Relaxed structures: ZnTiO3

In ZnTiO3, one Ti atom in 8 was replaced by Cd or Pb. All runs used one cell of 40 atoms, in which the atoms and the lattice relaxed.

ZnTiO3 (R3c), relaxed in SG4 (VASP):
{"group": "R3c", "cell": {"a": 5.082, "c": 13.721}, "sites": [["O", "18b", 0.0103, 0.3778, 0.0496], ["Ti", "6a", 0, 0, 0.2796], ["Zn", "6a", 0, 0, 0.4997]]}

Cd substituting for Ti in ZnTiO3 (R3c), 1 in 8, spin-polarized, relaxed in HSE06 (our DFT code):
{"group": "R3", "cell": {"a": 10.224, "c": 13.944}, "sites": [["Cd", "3a", 0, 0, 0.7834], ["O", "9b", 0.0199, 0.6681, 0.212], ["O", "9b", 0.0206, 0.3504, 0.7202], ["O", "9b", 0.0222, 0.8269, 0.7146], ["O", "9b", 0.026, 0.1718, 0.2172], ["O", "9b", 0.1482, 0.6699, 0.7161], ["O", "9b", 0.1522, 0.4798, 0.2188], ["O", "9b", 0.1616, 0.1414, 0.3821], ["O", "9b", 0.1666, 0.0095, 0.8911], ["Ti", "3a", 0, 0, 0.279], ["Ti", "9b", 0.0006, 0.5013, 0.276], ["Ti", "9b", 0.1658, 0.8317, 0.1112], ["Zn", "3a", 0, 0, 0.4983], ["Zn", "3a", 0, 0, 0.9972], ["Zn", "9b", 0.0062, 0.499, 0.9969], ["Zn", "9b", 0.1676, 0.3384, 0.8321]]}

Cd substituting for Ti in ZnTiO3 (R3c), 1 in 8, spin-polarized, relaxed in PBEsol (our DFT code):
{"group": "R3", "cell": {"a": 10.203, "c": 13.858}, "sites": [["Cd", "3a", 0, 0, 0.7819], ["O", "9b", 0.0197, 0.3473, 0.7188], ["O", "9b", 0.0212, 0.6711, 0.2124], ["O", "9b", 0.0233, 0.1727, 0.2171], ["O", "9b", 0.0238, 0.826, 0.7151], ["O", "9b", 0.1521, 0.6681, 0.7163], ["O", "9b", 0.1531, 0.4807, 0.2172], ["O", "9b", 0.1617, 0.1416, 0.3817], ["O", "9b", 0.1659, 0.008, 0.8925], ["Ti", "3a", 0, 0, 0.2788], ["Ti", "9b", 0.0005, 0.5004, 0.7785], ["Ti", "9b", 0.0062, 0.5058, 0.2787], ["Zn", "3a", 0, 0, 0.4965], ["Zn", "3a", 0, 0, 0.993], ["Zn", "9b", 0.0049, 0.501, 0.999], ["Zn", "9b", 0.1679, 0.3359, 0.8305]]}

Cd substituting for Ti in ZnTiO3 (R3c), 1 in 8, spin-polarized, relaxed in r2SCAN (our DFT code):
{"group": "R3", "cell": {"a": 10.227, "c": 13.9}, "sites": [["Cd", "3a", 0, 0, 0.7823], ["O", "9b", 0.0191, 0.3477, 0.7193], ["O", "9b", 0.0204, 0.6702, 0.2128], ["O", "9b", 0.0234, 0.8263, 0.7154], ["O", "9b", 0.0235, 0.1725, 0.2171], ["O", "9b", 0.1515, 0.6688, 0.7163], ["O", "9b", 0.1537, 0.481, 0.2181], ["O", "9b", 0.1615, 0.1422, 0.382], ["O", "9b", 0.1658, 0.0084, 0.8915], ["Ti", "3a", 0, 0, 0.2783], ["Ti", "9b", 0.0044, 0.5042, 0.2776], ["Ti", "9b", 0.1665, 0.8331, 0.1114], ["Zn", "3a", 0, 0, 0.4966], ["Zn", "3a", 0, 0, 0.9945], ["Zn", "9b", 0.0049, 0.5008, 0.9983], ["Zn", "9b", 0.1679, 0.3365, 0.8307]]}

Cd substituting for Ti in ZnTiO3 (R3c), 1 in 8, spin-polarized, relaxed in r2SCAN+rVV10 (our DFT code):
{"group": "R3", "cell": {"a": 10.206, "c": 13.828}, "sites": [["Cd", "3a", 0, 0, 0.7823], ["O", "9b", 0.0193, 0.3475, 0.7186], ["O", "9b", 0.021, 0.6706, 0.2129], ["O", "9b", 0.0233, 0.8264, 0.7157], ["O", "9b", 0.0235, 0.1727, 0.2167], ["O", "9b", 0.1516, 0.6691, 0.7162], ["O", "9b", 0.1537, 0.4808, 0.2177], ["O", "9b", 0.1613, 0.1421, 0.3817], ["O", "9b", 0.1655, 0.008, 0.8914], ["Ti", "3a", 0, 0, 0.2785], ["Ti", "9b", 0.0042, 0.5037, 0.278], ["Ti", "9b", 0.1667, 0.3334, 0.1116], ["Zn", "3a", 0, 0, 0.497], ["Zn", "3a", 0, 0, 0.9951], ["Zn", "9b", 0.0048, 0.501, 0.9985], ["Zn", "9b", 0.1682, 0.8316, 0.8312]]}

Pb substituting for Ti in ZnTiO3 (R3c), 1 in 8, relaxed in HSE06 (our DFT code):
{"group": "R3", "cell": {"a": 10.244, "c": 13.853}, "sites": [["O", "9b", 0.0215, 0.6694, 0.2133], ["O", "9b", 0.022, 0.3501, 0.7184], ["O", "9b", 0.0221, 0.8321, 0.7132], ["O", "9b", 0.0255, 0.1717, 0.2173], ["O", "9b", 0.1492, 0.6672, 0.7166], ["O", "9b", 0.15, 0.4795, 0.2172], ["O", "9b", 0.1621, 0.1408, 0.3822], ["O", "9b", 0.1655, 0.0113, 0.8877], ["Pb", "3a", 0, 0, 0.783], ["Ti", "3a", 0, 0, 0.2796], ["Ti", "9b", 0.0002, 0.4997, 0.7778], ["Ti", "9b", 0.0051, 0.5054, 0.2783], ["Zn", "3a", 0, 0, 0.0044], ["Zn", "3a", 0, 0, 0.4979], ["Zn", "9b", 0.0062, 0.5008, 0.9988], ["Zn", "9b", 0.1698, 0.8293, 0.832]]}

Pb substituting for Ti in ZnTiO3 (R3c), 1 in 8, relaxed in PBEsol (our DFT code):
{"group": "R3", "cell": {"a": 10.231, "c": 13.838}, "sites": [["O", "9b", 0.0207, 0.8281, 0.714], ["O", "9b", 0.0213, 0.6704, 0.2133], ["O", "9b", 0.0215, 0.3488, 0.7181], ["O", "9b", 0.0247, 0.1723, 0.2172], ["O", "9b", 0.1505, 0.6677, 0.7164], ["O", "9b", 0.1515, 0.4804, 0.217], ["O", "9b", 0.1616, 0.1414, 0.3822], ["O", "9b", 0.1652, 0.0087, 0.8884], ["Pb", "3a", 0, 0, 0.7822], ["Ti", "3a", 0, 0, 0.2799], ["Ti", "9b", 0.0001, 0.4996, 0.7782], ["Ti", "9b", 0.0047, 0.505, 0.2783], ["Zn", "3a", 0, 0, 0.0039], ["Zn", "3a", 0, 0, 0.4976], ["Zn", "9b", 0.007, 0.5005, 0.9985], ["Zn", "9b", 0.1695, 0.8284, 0.8317]]}

Pb substituting for Ti in ZnTiO3 (R3c), 1 in 8, relaxed in r2SCAN (our DFT code):
{"group": "R3", "cell": {"a": 10.251, "c": 13.87}, "sites": [["O", "9b", 0.0207, 0.6703, 0.2136], ["O", "9b", 0.0209, 0.8292, 0.7138], ["O", "9b", 0.0211, 0.3486, 0.7185], ["O", "9b", 0.0242, 0.1722, 0.2175], ["O", "9b", 0.1508, 0.6677, 0.7167], ["O", "9b", 0.1517, 0.4806, 0.2173], ["O", "9b", 0.1616, 0.1419, 0.3824], ["O", "9b", 0.1651, 0.0095, 0.8881], ["Pb", "3a", 0, 0, 0.7822], ["Ti", "3a", 0, 0, 0.2795], ["Ti", "9b", 0.0001, 0.4996, 0.7778], ["Ti", "9b", 0.0048, 0.5052, 0.2782], ["Zn", "3a", 0, 0, 0.0036], ["Zn", "3a", 0, 0, 0.4974], ["Zn", "9b", 0.0066, 0.5007, 0.9981], ["Zn", "9b", 0.1696, 0.829, 0.8315]]}

Pb substituting for Ti in ZnTiO3 (R3c), 1 in 8, relaxed in SG4 (VASP):
{"group": "R3", "cell": {"a": 10.252, "c": 13.841}, "sites": [["O", "9b", 0.0212, 0.8286, 0.7142], ["O", "9b", 0.022, 0.3492, 0.7181], ["O", "9b", 0.0221, 0.6706, 0.2134], ["O", "9b", 0.025, 0.1722, 0.217], ["O", "9b", 0.15, 0.6678, 0.7163], ["O", "9b", 0.151, 0.4799, 0.217], ["O", "9b", 0.1616, 0.1409, 0.382], ["O", "9b", 0.1651, 0.0091, 0.8885], ["Pb", "3a", 0, 0, 0.7822], ["Ti", "3a", 0, 0, 0.2799], ["Ti", "9b", 0.0002, 0.4996, 0.7782], ["Ti", "9b", 0.0046, 0.5048, 0.2785], ["Zn", "3a", 0, 0, 0.0036], ["Zn", "3a", 0, 0, 0.4973], ["Zn", "9b", 0.0069, 0.5007, 0.9983], ["Zn", "9b", 0.1692, 0.8283, 0.8317]]}

Pb substituting for Ti in ZnTiO3 (R3c), 1 in 8, relaxed in r2SCAN+rVV10 (our DFT code):
{"group": "R3", "cell": {"a": 10.23, "c": 13.804}, "sites": [["O", "9b", 0.0206, 0.8288, 0.7138], ["O", "9b", 0.0209, 0.6706, 0.2134], ["O", "9b", 0.0214, 0.3484, 0.7183], ["O", "9b", 0.0244, 0.1724, 0.2171], ["O", "9b", 0.1508, 0.668, 0.7163], ["O", "9b", 0.1518, 0.4805, 0.2172], ["O", "9b", 0.1614, 0.1417, 0.3822], ["O", "9b", 0.1648, 0.0092, 0.888], ["Pb", "3a", 0, 0, 0.7819], ["Ti", "3a", 0, 0, 0.2798], ["Ti", "9b", 0.0001, 0.4997, 0.7781], ["Ti", "9b", 0.0044, 0.5049, 0.2784], ["Zn", "3a", 0, 0, 0.0038], ["Zn", "3a", 0, 0, 0.4979], ["Zn", "9b", 0.0067, 0.5006, 0.9985], ["Zn", "9b", 0.1695, 0.8289, 0.8319]]}
